Relaxed structures: YAgAl

One point defect at a time was put into YAgAl: Y vacancy; Al interstitial. The perfect cell has 54 atoms. Its lattice was held, and the atoms relaxed.

YAgAl (P31m), relaxed in r2SCAN:
{"group": "P31m", "cell": {"a": 7.224, "c": 4.231}, "sites": [["Ag", "1a", 0, 0, 0.0001], ["Ag", "2b", "1/3", "2/3", 0.4998], ["Al", "3c", 0, 0.2355, 0.5], ["Y", "3c", 0, 0.585, 0.0001]]}

YAgAl (P31m), relaxed in PBEsol:
{"group": "P31m", "cell": {"a": 7.166, "c": 4.182}, "sites": [["Ag", "1a", 0, 0, 0.0001], ["Ag", "2b", "1/3", "2/3", 0.4999], ["Al", "3c", 0, 0.2386, 0.5], ["Y", "3c", 0, 0.5842, 0]]}

YAgAl (P31m), relaxed in r2SCAN+D3(BJ)-ATM:
{"group": "P31m", "cell": {"a": 7.193, "c": 4.216}, "sites": [["Ag", "1a", 0, 0, 0.9999], ["Ag", "2b", "1/3", "2/3", 0.5002], ["Al", "3c", 0, 0.7643, 0.5], ["Y", "3c", 0, 0.4154, 0.9999]]}

A neutral Y vacancy in YAgAl (P31m), 54-atom cell, relaxed in r2SCAN:
53
Lattice="7.2243 0 8.4616 -3.6122 6.2564 8.4616 -3.6122 -6.2564 8.4616" pbc="T T T"
Al -0.852 -1.478 2.124
Al 1.706 -0.001 2.124
Al -0.836 1.448 2.126
Ag 0.007 -0.013 4.259
Al -0.855 1.481 6.346
Al -0.871 -1.461 6.389
Al 1.701 0.024 6.389
Y -2.146 -3.677 8.463
Y 1.482 -2.566 8.464
Y -3.07 -0.004 8.462
Y 4.258 0.02 8.463
Ag -0.034 0.059 8.457
Y 1.538 2.657 8.462
Y -2.103 3.643 8.47
Ag -3.602 6.238 8.473
Ag -3.724 -2.127 10.546
Al -0.87 -1.46 10.527
Al 1.7 0.023 10.527
Ag 3.704 2.161 10.546
Ag -0.003 -4.184 10.552
Ag 3.625 -2.09 10.552
Al -0.862 1.493 10.568
Ag -3.627 2.108 10.602
Ag -0.012 4.195 10.602
Y 1.483 -2.568 12.624
Y -3.025 -0.011 12.649
Y 1.522 2.614 12.649
Y -2.109 -3.653 12.68
Ag -0.016 0.028 12.651
Y 4.218 0 12.68
Y -2.114 3.661 12.719
Al 2.766 -4.79 14.821
Ag 0.082 -4.073 14.83
Ag -3.609 -2.08 14.801
Ag 3.486 -2.108 14.83
Al -0.862 -1.462 14.752
Al -5.522 -0.006 14.828
Al 1.697 0.015 14.752
Al -0.828 1.435 14.839
Ag -3.607 2.074 14.822
Ag 3.606 2.085 14.801
Ag 0.007 4.161 14.822
Al 2.766 4.78 14.828
Ag 0.16 -0.278 16.911
Y -2.93 -0.011 16.92
Y 1.475 2.532 16.92
Al -0.829 1.436 19
Al -0.86 -1.465 19.064
Al 1.699 0.012 19.064
Y 1.498 -2.595 21.193
Y -3 0.032 21.216
Ag 0.004 -0.007 21.165
Y 1.473 2.614 21.216

A neutral Y vacancy in YAgAl (P31m), 54-atom cell, relaxed in PBEsol:
53
Lattice="7.1655 0 8.363 -3.5828 6.2055 8.363 -3.5828 -6.2055 8.363" pbc="T T T"
Al -0.855 -1.485 2.097
Al 1.713 -0.002 2.097
Al -0.845 1.463 2.089
Ag 0.007 -0.011 4.204
Al -0.877 -1.47 6.309
Al 1.712 0.024 6.309
Al -0.857 1.484 6.268
Y -2.132 -3.644 8.365
Y 1.469 -2.544 8.364
Y -3.041 -0.003 8.364
Y 4.222 0.025 8.365
Ag -0.031 0.054 8.361
Y 1.523 2.632 8.364
Y -2.084 3.61 8.371
Ag -3.57 6.183 8.372
Ag -0.002 -4.146 10.427
Ag -3.686 -2.105 10.419
Ag 3.592 -2.072 10.427
Al -0.876 -1.47 10.412
Al 1.711 0.023 10.412
Ag 3.666 2.14 10.419
Al -0.864 1.496 10.453
Ag -3.594 2.086 10.477
Ag -0.01 4.155 10.477
Y -2.091 -3.623 12.531
Y 1.477 -2.559 12.487
Y -3.002 -0.013 12.509
Ag -0.013 0.022 12.511
Y 4.183 -0.001 12.531
Y 1.512 2.593 12.509
Y -2.095 3.628 12.572
Ag -3.58 -2.067 14.63
Al -0.862 -1.473 14.59
Al 1.707 0.009 14.59
Ag 3.58 2.067 14.63
Al 2.728 -4.724 14.656
Ag 0.073 -4.048 14.662
Ag 3.469 -2.087 14.662
Al -5.456 -0.006 14.652
Al -0.834 1.444 14.67
Ag -3.58 2.06 14.65
Ag 0.006 4.13 14.65
Al 2.733 4.722 14.652
Ag 0.139 -0.241 16.716
Y -2.92 -0.01 16.724
Y 1.469 2.523 16.724
Al -0.859 -1.476 18.837
Al 1.708 0.006 18.837
Al -0.834 1.445 18.776
Y 1.488 -2.577 20.937
Ag 0.003 -0.005 20.916
Y -2.976 0.032 20.961
Y 1.46 2.593 20.961

A neutral Y vacancy in YAgAl (P31m), 54-atom cell, relaxed in r2SCAN+D3(BJ)-ATM:
53
Lattice="7.1934 0 8.4322 -3.5967 6.2296 8.4322 -3.5967 -6.2296 8.4322" pbc="T T T"
Al -0.849 -1.473 2.116
Al 1.701 -0.001 2.116
Al -0.833 1.443 2.115
Ag 0.007 -0.012 4.243
Al -0.852 1.476 6.323
Al -0.87 -1.455 6.366
Al 1.695 0.026 6.366
Y -2.137 -3.659 8.434
Y 1.475 -2.555 8.433
Y -3.061 -0.004 8.433
Y 4.238 0.021 8.434
Ag -0.035 0.061 8.428
Y 1.534 2.649 8.433
Y -2.092 3.624 8.441
Ag -3.585 6.209 8.444
Ag -0.001 -4.166 10.514
Ag -3.715 -2.12 10.502
Ag 3.608 -2.082 10.514
Al -0.869 -1.455 10.49
Al 1.695 0.025 10.49
Al -0.859 1.488 10.533
Ag 3.693 2.157 10.502
Ag -3.612 2.099 10.567
Ag -0.012 4.177 10.567
Y -2.099 -3.634 12.634
Y 1.478 -2.56 12.58
Y -3.015 -0.013 12.605
Ag -0.016 0.028 12.607
Y 4.196 0 12.634
Y 1.519 2.605 12.605
Y -2.104 3.643 12.677
Al -0.859 -1.457 14.7
Al 1.692 0.016 14.7
Al 2.753 -4.769 14.773
Ag 0.086 -4.05 14.786
Ag -3.593 -2.072 14.75
Ag 3.465 -2.1 14.786
Al -5.496 -0.006 14.777
Al -0.825 1.429 14.79
Ag -3.592 2.065 14.77
Ag 3.591 2.076 14.75
Ag 0.007 4.143 14.77
Al 2.753 4.757 14.777
Ag 0.168 -0.29 16.852
Y -2.917 -0.011 16.861
Y 1.468 2.521 16.861
Al -0.826 1.43 18.931
Al -0.857 -1.46 18.999
Al 1.692 0.012 18.999
Y 1.493 -2.586 21.119
Y -2.99 0.034 21.143
Ag 0.003 -0.005 21.092
Y 1.466 2.607 21.143

A neutral Al interstitial in YAgAl (P31m), 54-atom cell, relaxed in r2SCAN:
55
Lattice="7.2243 0 8.4616 -3.6122 6.2564 8.4616 -3.6122 -6.2564 8.4616" pbc="T T T"
Al 1.68 -0.003 2.076
Al -0.839 1.524 2.126
Ag -0.017 -0.014 4.185
Al -0.854 -1.521 6.268
Al 1.69 -0.043 6.299
Al -0.86 1.441 6.313
Y -2.113 -3.66 8.405
Y 1.467 -2.694 8.354
Ag 0.032 -0.059 8.395
Y -2.947 -0.04 8.422
Y 4.202 -0.039 8.409
Y 1.478 2.604 8.362
Ag 7.142 -0.015 8.506
Y -2.141 3.602 8.485
Al 1.797 -0.015 10.421
Ag -0.042 -4.213 10.522
Ag 3.585 -2.124 10.488
Al -0.765 -1.575 10.49
Al -0.724 1.471 10.484
Ag 3.617 2.065 10.475
Ag -0.003 4.155 10.511
Al -3.612 -2.016 10.65
Al -4.459 4.706 10.584
Ag -3.569 1.934 10.658
Y 1.53 -2.751 12.642
Ag -4.795 -0.108 12.642
Ag 0.508 -0.049 12.638
Y 4.185 -0.034 12.627
Y 1.534 2.662 12.637
Y -2.093 -3.685 12.725
Y -2.216 -0.019 12.703
Y -2.095 3.642 12.652
Ag -3.607 1.961 14.648
Ag -3.625 -2.033 14.72
Al 2.759 -4.813 14.783
Ag 0.02 -4.23 14.806
Ag 3.623 -2.115 14.762
Al -0.69 -1.572 14.81
Al -0.683 1.508 14.804
Ag 3.602 2.035 14.826
Ag 0.01 4.15 14.797
Al 2.749 4.732 14.809
Al 1.798 -0.035 14.866
Al -5.632 -0.035 14.985
Y 1.56 -2.652 16.889
Y -3.032 -0.024 16.881
Ag -0.062 -0.037 16.86
Y 1.533 2.588 16.933
Al 1.651 -0.053 18.767
Al -0.855 -1.538 18.965
Al -0.9 1.444 18.97
Ag -0.258 -0.056 21.106
Y -3.114 -0.037 21.103
Y 1.437 2.626 21.091
Y 1.416 -2.773 21.167

A neutral Al interstitial in YAgAl (P31m), 54-atom cell, relaxed in PBEsol:
55
Lattice="7.1655 0 8.363 -3.5828 6.2055 8.363 -3.5828 -6.2055 8.363" pbc="T T T"
Al 1.685 -0.008 2.05
Al -0.849 1.516 2.103
Ag -0.018 -0.017 4.14
Al -0.856 -1.534 6.197
Al 1.697 -0.042 6.227
Al -0.862 1.453 6.239
Y -2.095 -3.628 8.314
Y 1.453 -2.678 8.255
Ag 0.033 -0.056 8.296
Y -2.916 -0.038 8.328
Y 4.165 -0.037 8.312
Y 1.462 2.592 8.26
Ag 7.081 -0.019 8.408
Y -2.121 3.567 8.384
Al 1.8 -0.017 10.295
Ag -0.039 -4.183 10.399
Ag 3.555 -2.108 10.364
Al -0.752 -1.574 10.376
Al -0.725 1.479 10.366
Ag 3.584 2.047 10.351
Ag -0.005 4.125 10.386
Al -3.584 -1.991 10.536
Ag -3.539 1.913 10.541
Al -4.435 4.646 10.464
Y 1.522 -2.732 12.497
Ag -4.749 -0.115 12.482
Ag 0.513 -0.045 12.498
Y 4.142 -0.037 12.484
Y 1.525 2.649 12.49
Y -2.075 3.61 12.506
Y -2.073 -3.659 12.574
Y -2.186 -0.016 12.563
Ag -3.593 -2.013 14.526
Ag -3.579 1.943 14.47
Al 2.726 -4.757 14.614
Ag 0.018 -4.201 14.634
Ag 3.595 -2.1 14.602
Al -0.693 -1.586 14.632
Al -0.685 1.524 14.627
Ag 0.009 4.124 14.628
Al 2.716 4.678 14.637
Al 1.806 -0.036 14.707
Ag 3.573 2.017 14.658
Al -5.567 -0.031 14.818
Y 1.548 -2.635 16.694
Y -3.015 -0.026 16.678
Ag -0.075 -0.035 16.653
Y 1.526 2.575 16.734
Al 1.646 -0.035 18.522
Al -0.859 -1.539 18.74
Al -0.902 1.449 18.746
Y 1.419 2.601 20.849
Y 1.393 -2.754 20.922
Ag -0.254 -0.055 20.86
Y -3.091 -0.038 20.856

A neutral Al interstitial in YAgAl (P31m), 54-atom cell, relaxed in r2SCAN+D3(BJ)-ATM:
55
Lattice="7.1934 0 8.4322 -3.5967 6.2296 8.4322 -3.5967 -6.2296 8.4322" pbc="T T T"
Al 1.674 -0.004 2.068
Al -0.836 1.519 2.118
Ag -0.017 -0.014 4.171
Al -0.851 -1.516 6.246
Al 1.683 -0.043 6.278
Al -0.857 1.437 6.29
Y 1.461 -2.686 8.324
Y 1.471 2.596 8.332
Y -2.103 -3.642 8.377
Ag 0.032 -0.059 8.365
Y -2.935 -0.039 8.395
Y 4.181 -0.039 8.38
Ag 7.11 -0.015 8.477
Y -2.131 3.584 8.455
Al 1.789 -0.016 10.383
Al -0.72 1.466 10.448
Ag 3.601 2.056 10.438
Ag -0.041 -4.196 10.485
Ag 3.569 -2.115 10.451
Al -0.761 -1.569 10.454
Ag -0.004 4.138 10.474
Al -4.44 4.684 10.548
Al -3.596 -2.007 10.614
Ag -3.554 1.925 10.623
Y 1.524 -2.742 12.598
Ag -4.772 -0.105 12.598
Ag 0.51 -0.049 12.596
Y 4.164 -0.034 12.584
Y 1.529 2.654 12.593
Y -2.085 3.624 12.608
Y -2.083 -3.667 12.68
Y -2.204 -0.02 12.658
Ag -3.592 1.951 14.595
Al 2.747 -4.791 14.732
Ag 3.608 -2.105 14.713
Ag -3.609 -2.023 14.666
Ag 0.01 4.133 14.746
Ag 0.019 -4.213 14.755
Al -0.688 -1.567 14.758
Al 1.792 -0.034 14.818
Al -0.68 1.503 14.751
Ag 3.586 2.026 14.774
Al 2.737 4.71 14.758
Al -5.608 -0.035 14.934
Y 1.555 -2.642 16.832
Y -3.022 -0.024 16.821
Ag -0.064 -0.036 16.801
Y 1.529 2.579 16.876
Al 1.643 -0.053 18.701
Al -0.852 -1.532 18.899
Al -0.897 1.439 18.904
Ag -0.259 -0.056 21.032
Y -3.104 -0.037 21.03
Y 1.43 2.618 21.018
Y 1.41 -2.762 21.092
